Relaxed structures: Ge7Si9

One point defect at a time was put into Ge7Si9: Si vacancy (site 1 of 9); Si vacancy (site 3 of 9). The perfect cell has 48 atoms. Its lattice was held, and the atoms relaxed.

Ge7Si9 (Cm), relaxed in r2SCAN:
{"group": "Cm", "cell": {"a": 12.977, "b": 3.917, "c": 13.55, "beta": 100.07}, "sites": [["Ge", "2a", 0.0617, 0.5, 0.5942], ["Ge", "2a", 0.0649, 0.5, 0.092], ["Ge", "2a", 0.1287, 0, 0.1911], ["Ge", "2a", 0.3102, 0.5, 0.9657], ["Ge", "2a", 0.3117, 0.5, 0.4679], ["Ge", "2a", 0.3119, 0, 0.7186], ["Ge", "2a", 0.3739, 0, 0.0643], ["Si", "2a", 0.0613, 0, 0.8426], ["Si", "2a", 0.0622, 0, 0.3462], ["Si", "2a", 0.1225, 0.5, 0.9332], ["Si", "2a", 0.1232, 0.5, 0.4365], ["Si", "2a", 0.1236, 0, 0.6891], ["Si", "2a", 0.3163, 0, 0.2227], ["Si", "2a", 0.3737, 0, 0.562], ["Si", "2a", 0.3767, 0.5, 0.8116], ["Si", "2a", 0.3775, 0.5, 0.3124]]}

Ge7Si9 (Cm), relaxed in PBEsol:
{"group": "Cm", "cell": {"a": 12.962, "b": 3.914, "c": 13.531, "beta": 100.08}, "sites": [["Ge", "2a", 0.0616, 0.5, 0.5942], ["Ge", "2a", 0.0651, 0.5, 0.092], ["Ge", "2a", 0.1288, 0, 0.1913], ["Ge", "2a", 0.3101, 0.5, 0.9656], ["Ge", "2a", 0.3116, 0.5, 0.4677], ["Ge", "2a", 0.3118, 0, 0.7186], ["Ge", "2a", 0.3739, 0, 0.0644], ["Si", "2a", 0.0612, 0, 0.8426], ["Si", "2a", 0.0622, 0, 0.3463], ["Si", "2a", 0.1224, 0.5, 0.9329], ["Si", "2a", 0.1231, 0.5, 0.4365], ["Si", "2a", 0.1235, 0, 0.6891], ["Si", "2a", 0.3166, 0, 0.223], ["Si", "2a", 0.3736, 0, 0.5619], ["Si", "2a", 0.3768, 0.5, 0.8115], ["Si", "2a", 0.3777, 0.5, 0.3125]]}

A neutral Si vacancy (site 1 of 9) in Ge7Si9 (Cm), 48-atom cell, spin-polarized, relaxed in r2SCAN:
47
Lattice="6.4887 -5.875 -0.0022 -6.4887 -5.875 0.0022 2.364 0 -13.3421" pbc="T T T"
Ge 4.753 -7.82 -12.89
Ge 4.753 -3.93 -12.89
Ge -1.85 -5.875 -12.545
Si 0.643 -9.796 -12.437
Si 0.576 -5.875 -12.418
Si 0.643 -1.954 -12.437
Si 1.213 -7.825 -11.24
Si 7.683 -5.875 -11.237
Si 1.213 -3.925 -11.24
Si 3.536 -7.847 -10.835
Si 3.536 -3.903 -10.835
Ge -2.365 -7.716 -9.747
Ge -2.365 -4.034 -9.747
Ge 4.144 -5.875 -9.578
Si -0.003 -7.823 -9.219
Si 6.527 -5.875 -9.199
Si -0.003 -3.927 -9.219
Ge 0.603 -9.786 -7.94
Ge 0.6 -5.875 -7.945
Ge 0.603 -1.964 -7.94
Si 2.989 -9.82 -7.594
Si 2.989 -1.93 -7.594
Si 2.964 -5.875 -7.491
Ge 3.553 -7.862 -6.271
Ge -2.941 -5.875 -6.27
Ge 3.553 -3.888 -6.271
Si -0.565 -9.788 -5.832
Si -0.564 -5.875 -5.832
Si -0.565 -1.962 -5.832
Si 0.013 -7.832 -4.617
Si 6.497 -5.875 -4.623
Si 0.013 -3.918 -4.617
Si 2.33 -7.858 -4.164
Si -4.157 -5.875 -4.169
Si 2.33 -3.892 -4.164
Si 2.912 -5.875 -2.993
Si -3.583 -7.811 -2.926
Si -3.583 -3.939 -2.926
Ge -1.215 -7.833 -2.54
Ge 5.275 -5.875 -2.543
Ge -1.215 -3.917 -2.54
Ge -0.605 -9.791 -1.215
Ge -0.654 -5.875 -1.208
Ge -0.605 -1.959 -1.215
Ge 1.784 -5.875 -0.873
Ge 1.801 -9.853 -0.764
Ge 1.801 -1.897 -0.764

A neutral Si vacancy (site 1 of 9) in Ge7Si9 (Cm), 48-atom cell, spin-polarized, relaxed in PBEsol:
47
Lattice="6.481 -5.8704 -0.003 -6.481 -5.8704 0.003 2.3629 0 -13.3234" pbc="T T T"
Ge 4.763 -7.808 -12.861
Ge 4.763 -3.933 -12.861
Si 0.669 -9.803 -12.399
Ge -1.932 -5.87 -12.423
Si 0.528 -5.87 -12.394
Si 0.669 -1.937 -12.399
Si 1.21 -7.812 -11.228
Si 7.826 -5.87 -11.202
Si 1.21 -3.928 -11.228
Si 3.533 -7.847 -10.813
Si 3.533 -3.894 -10.813
Ge -2.396 -7.642 -9.779
Ge -2.396 -4.099 -9.779
Ge 4.164 -5.87 -9.57
Si -0.024 -7.813 -9.219
Si 6.554 -5.87 -9.21
Si -0.024 -3.928 -9.219
Ge 0.596 -9.774 -7.938
Ge 0.603 -5.87 -7.947
Ge 0.596 -1.967 -7.938
Si 2.983 -9.811 -7.601
Si 2.983 -1.93 -7.601
Si 2.97 -5.87 -7.484
Ge 3.549 -7.863 -6.269
Ge -2.945 -5.87 -6.27
Ge 3.549 -3.878 -6.269
Si -0.564 -9.781 -5.825
Si -0.564 -5.87 -5.834
Si -0.564 -1.96 -5.825
Si 0.013 -7.823 -4.617
Si 6.486 -5.87 -4.617
Si 0.013 -3.917 -4.617
Si 2.326 -7.856 -4.16
Si -4.154 -5.87 -4.164
Si 2.326 -3.885 -4.16
Si 2.907 -5.87 -2.996
Si -3.583 -7.802 -2.917
Si -3.583 -3.938 -2.917
Ge -1.214 -7.827 -2.54
Ge 5.271 -5.87 -2.532
Ge -1.214 -3.913 -2.54
Ge -0.594 -9.777 -1.205
Ge -0.675 -5.87 -1.194
Ge -0.594 -1.964 -1.205
Ge 1.77 -5.87 -0.873
Ge 1.815 -9.859 -0.745
Ge 1.815 -1.882 -0.745

A neutral Si vacancy (site 3 of 9) in Ge7Si9 (Cm), 48-atom cell, relaxed in r2SCAN:
47
Lattice="6.4887 -5.875 -0.0022 -6.4887 -5.875 0.0022 2.364 0 -13.3421" pbc="T T T"
Ge 4.722 -7.787 -12.955
Ge 4.722 -3.963 -12.955
Ge -1.74 -5.875 -12.88
Si 0.592 -9.788 -12.47
Si 0.643 -5.875 -12.469
Si 0.592 -1.962 -12.47
Si 1.193 -7.835 -11.256
Si 7.672 -5.875 -11.257
Si 1.193 -3.915 -11.256
Si 3.52 -7.818 -10.86
Si 3.52 -3.932 -10.86
Si -2.975 -5.875 -10.815
Ge -2.346 -7.849 -9.588
Ge 4.137 -5.875 -9.583
Ge -2.346 -3.901 -9.588
Si 0.03 -7.831 -9.194
Si 6.52 -5.875 -9.19
Si 0.03 -3.919 -9.194
Ge 0.614 -9.787 -7.918
Ge 0.609 -5.875 -7.914
Ge 0.614 -1.963 -7.918
Si 2.974 -9.779 -7.474
Si 2.982 -5.875 -7.465
Si 2.974 -1.971 -7.474
Ge 3.56 -7.824 -6.172
Ge -2.936 -5.875 -6.223
Ge 3.56 -3.926 -6.172
Si -0.539 -9.777 -5.803
Si -0.547 -5.875 -5.795
Si -0.539 -1.973 -5.803
Si 0.065 -7.812 -4.572
Si 6.453 -5.875 -4.603
Si 0.065 -3.938 -4.572
Si -4.194 -5.875 -4.157
Si 2.39 -7.794 -4.056
Si 2.39 -3.956 -4.056
Si -3.58 -7.825 -2.954
Si -3.58 -3.925 -2.954
Ge 4.991 -5.875 -2.629
Ge -1.217 -7.817 -2.533
Ge -1.217 -3.933 -2.533
Ge -0.689 -9.834 -1.27
Ge -0.689 -1.916 -1.27
Ge -0.543 -5.875 -1.237
Ge 1.942 -5.875 -1.154
Ge 1.76 -9.809 -0.86
Ge 1.76 -1.941 -0.86

A neutral Si vacancy (site 3 of 9) in Ge7Si9 (Cm), 48-atom cell, relaxed in PBEsol:
47
Lattice="6.481 -5.8704 -0.003 -6.481 -5.8704 0.003 2.3629 0 -13.3234" pbc="T T T"
Ge 4.699 -7.773 -12.956
Ge 4.699 -3.968 -12.956
Ge -1.736 -5.87 -12.859
Si 0.58 -9.782 -12.467
Si 0.648 -5.87 -12.451
Si 0.58 -1.959 -12.467
Si 7.655 -5.87 -11.25
Si 1.191 -7.834 -11.246
Si 1.191 -3.907 -11.246
Si 3.515 -7.811 -10.849
Si -2.977 -5.87 -10.794
Si 3.515 -3.93 -10.849
Ge -2.339 -7.846 -9.571
Ge 4.134 -5.87 -9.568
Ge -2.339 -3.895 -9.571
Si 0.037 -7.823 -9.181
Si 6.518 -5.87 -9.177
Si 0.037 -3.918 -9.181
Ge 0.621 -9.778 -7.904
Ge 0.624 -5.87 -7.896
Ge 0.621 -1.963 -7.904
Si 2.978 -9.765 -7.451
Si 2.978 -1.976 -7.451
Si 3 -5.87 -7.437
Ge -2.928 -5.87 -6.205
Ge 3.571 -7.821 -6.136
Ge 3.571 -3.92 -6.136
Si -0.515 -9.759 -5.78
Si -0.534 -5.87 -5.774
Si -0.515 -1.982 -5.78
Si 6.426 -5.87 -4.585
Si 0.106 -7.793 -4.548
Si 0.106 -3.948 -4.548
Si -4.206 -5.87 -4.146
Si 2.443 -7.709 -3.985
Si 2.443 -4.031 -3.985
Si -3.575 -7.825 -2.956
Si -3.575 -3.916 -2.956
Ge 4.78 -5.87 -2.71
Ge -1.213 -7.807 -2.53
Ge -1.213 -3.934 -2.53
Ge -0.722 -9.864 -1.303
Ge -0.722 -1.877 -1.303
Ge -0.516 -5.87 -1.226
Ge 1.981 -5.87 -1.228
Ge 1.736 -9.81 -0.871
Ge 1.736 -1.931 -0.871
